Relaxed structures: In2GaSe2S

Hydrostatic pressure was applied to In2GaSe2S. The atoms and the lattice relaxed at each pressure.

In2GaSe2S (P3m1), relaxed in HSE06+D3 (VASP):
{"group": "P3m1", "cell": {"a": 3.882, "c": 25.094}, "sites": [["Ga", "1b", "1/3", "2/3", 0.7737], ["Ga", "1c", "2/3", "1/3", 0.3356], ["In", "1a", 0, 0, 0.0036], ["In", "1a", 0, 0, 0.1147], ["In", "1b", "1/3", "2/3", 0.6689], ["In", "1c", "2/3", "1/3", 0.44], ["S", "1a", 0, 0, 0.6234], ["S", "1c", "2/3", "1/3", 0.1604], ["Se", "1a", 0, 0, 0.8178], ["Se", "1b", "1/3", "2/3", 0.2915], ["Se", "1b", "1/3", "2/3", 0.4929], ["Se", "1c", "2/3", "1/3", 0.9506]]}

In2GaSe2S (P3m1), at 0.5 GPa, relaxed in HSE06+D3 (VASP):
{"group": "P3m1", "cell": {"a": 3.869, "c": 24.673}, "sites": [["Ga", "1b", "1/3", "2/3", 0.7747], ["Ga", "1c", "2/3", "1/3", 0.3346], ["In", "1a", 0, 0, 0.0029], ["In", "1a", 0, 0, 0.1155], ["In", "1b", "1/3", "2/3", 0.6684], ["In", "1c", "2/3", "1/3", 0.4406], ["S", "1a", 0, 0, 0.6219], ["S", "1c", "2/3", "1/3", 0.1621], ["Se", "1a", 0, 0, 0.8195], ["Se", "1b", "1/3", "2/3", 0.2897], ["Se", "1b", "1/3", "2/3", 0.4944], ["Se", "1c", "2/3", "1/3", 0.9488]]}

In2GaSe2S (P3m1), at 0.5 GPa, relaxed in rev-vdW-DF2 (VASP):
{"group": "P3m1", "cell": {"a": 3.897, "c": 24.236}, "sites": [["Ga", "1b", "1/3", "2/3", 0.7756], ["Ga", "1c", "2/3", "1/3", 0.3333], ["In", "1a", 0, 0, 0.0019], ["In", "1a", 0, 0, 0.1172], ["In", "1b", "1/3", "2/3", 0.667], ["In", "1c", "2/3", "1/3", 0.4416], ["S", "1a", 0, 0, 0.6183], ["S", "1c", "2/3", "1/3", 0.166], ["Se", "1a", 0, 0, 0.8224], ["Se", "1b", "1/3", "2/3", 0.2865], ["Se", "1b", "1/3", "2/3", 0.4979], ["Se", "1c", "2/3", "1/3", 0.9453]]}

In2GaSe2S (P3m1), at 0.5 GPa, relaxed in r2SCAN+D3(BJ) (VASP):
{"group": "P3m1", "cell": {"a": 3.865, "c": 24.369}, "sites": [["Ga", "1b", "1/3", "2/3", 0.7747], ["Ga", "1c", "2/3", "1/3", 0.3341], ["In", "1a", 0, 0, 0.0026], ["In", "1a", 0, 0, 0.1166], ["In", "1b", "1/3", "2/3", 0.6676], ["In", "1c", "2/3", "1/3", 0.441], ["S", "1a", 0, 0, 0.6199], ["S", "1c", "2/3", "1/3", 0.1644], ["Se", "1a", 0, 0, 0.8203], ["Se", "1b", "1/3", "2/3", 0.2886], ["Se", "1b", "1/3", "2/3", 0.4961], ["Se", "1c", "2/3", "1/3", 0.9472]]}

In2GaSe2S (P3m1), at 1 GPa, relaxed in rev-vdW-DF2 (VASP):
{"group": "P3m1", "cell": {"a": 3.884, "c": 24.03}, "sites": [["Ga", "1b", "1/3", "2/3", 0.7759], ["Ga", "1c", "2/3", "1/3", 0.3329], ["In", "1a", 0, 0, 0.0017], ["In", "1a", 0, 0, 0.1176], ["In", "1b", "1/3", "2/3", 0.6667], ["In", "1c", "2/3", "1/3", 0.4419], ["S", "1a", 0, 0, 0.6174], ["S", "1c", "2/3", "1/3", 0.167], ["Se", "1a", 0, 0, 0.8232], ["Se", "1b", "1/3", "2/3", 0.2856], ["Se", "1b", "1/3", "2/3", 0.4987], ["Se", "1c", "2/3", "1/3", 0.9444]]}

In2GaSe2S (P3m1), at 1 GPa, relaxed in r2SCAN+D3(BJ) (VASP):
{"group": "P3m1", "cell": {"a": 3.854, "c": 24.141}, "sites": [["Ga", "1b", "1/3", "2/3", 0.7754], ["Ga", "1c", "2/3", "1/3", 0.3336], ["In", "1a", 0, 0, 0.0021], ["In", "1a", 0, 0, 0.1168], ["In", "1b", "1/3", "2/3", 0.6675], ["In", "1c", "2/3", "1/3", 0.4412], ["S", "1a", 0, 0, 0.6192], ["S", "1c", "2/3", "1/3", 0.1652], ["Se", "1a", 0, 0, 0.8214], ["Se", "1b", "1/3", "2/3", 0.2876], ["Se", "1b", "1/3", "2/3", 0.4969], ["Se", "1c", "2/3", "1/3", 0.9461]]}

In2GaSe2S (P3m1), at 1.5 GPa, relaxed in HSE06+D3 (VASP):
{"group": "P3m1", "cell": {"a": 3.845, "c": 24.148}, "sites": [["Ga", "1b", "1/3", "2/3", 0.7755], ["Ga", "1c", "2/3", "1/3", 0.3339], ["In", "1a", 0, 0, 0.0018], ["In", "1a", 0, 0, 0.1163], ["In", "1b", "1/3", "2/3", 0.6674], ["In", "1c", "2/3", "1/3", 0.4417], ["S", "1a", 0, 0, 0.6197], ["S", "1c", "2/3", "1/3", 0.1642], ["Se", "1a", 0, 0, 0.8214], ["Se", "1b", "1/3", "2/3", 0.2879], ["Se", "1b", "1/3", "2/3", 0.4969], ["Se", "1c", "2/3", "1/3", 0.9463]]}

In2GaSe2S (P3m1), at 1.5 GPa, relaxed in rev-vdW-DF2 (VASP):
{"group": "P3m1", "cell": {"a": 3.871, "c": 23.859}, "sites": [["Ga", "1b", "1/3", "2/3", 0.7762], ["Ga", "1c", "2/3", "1/3", 0.3327], ["In", "1a", 0, 0, 0.0014], ["In", "1a", 0, 0, 0.1178], ["In", "1b", "1/3", "2/3", 0.6665], ["In", "1c", "2/3", "1/3", 0.4421], ["S", "1a", 0, 0, 0.6167], ["S", "1c", "2/3", "1/3", 0.1677], ["Se", "1a", 0, 0, 0.8238], ["Se", "1b", "1/3", "2/3", 0.285], ["Se", "1b", "1/3", "2/3", 0.4995], ["Se", "1c", "2/3", "1/3", 0.9436]]}

In2GaSe2S (P3m1), at 1.5 GPa, relaxed in r2SCAN+D3(BJ) (VASP):
{"group": "P3m1", "cell": {"a": 3.843, "c": 23.958}, "sites": [["Ga", "1b", "1/3", "2/3", 0.7757], ["Ga", "1c", "2/3", "1/3", 0.3331], ["In", "1a", 0, 0, 0.0019], ["In", "1a", 0, 0, 0.1172], ["In", "1b", "1/3", "2/3", 0.6673], ["In", "1c", "2/3", "1/3", 0.4414], ["S", "1a", 0, 0, 0.6185], ["S", "1c", "2/3", "1/3", 0.1661], ["Se", "1a", 0, 0, 0.8221], ["Se", "1b", "1/3", "2/3", 0.2868], ["Se", "1b", "1/3", "2/3", 0.4976], ["Se", "1c", "2/3", "1/3", 0.9454]]}
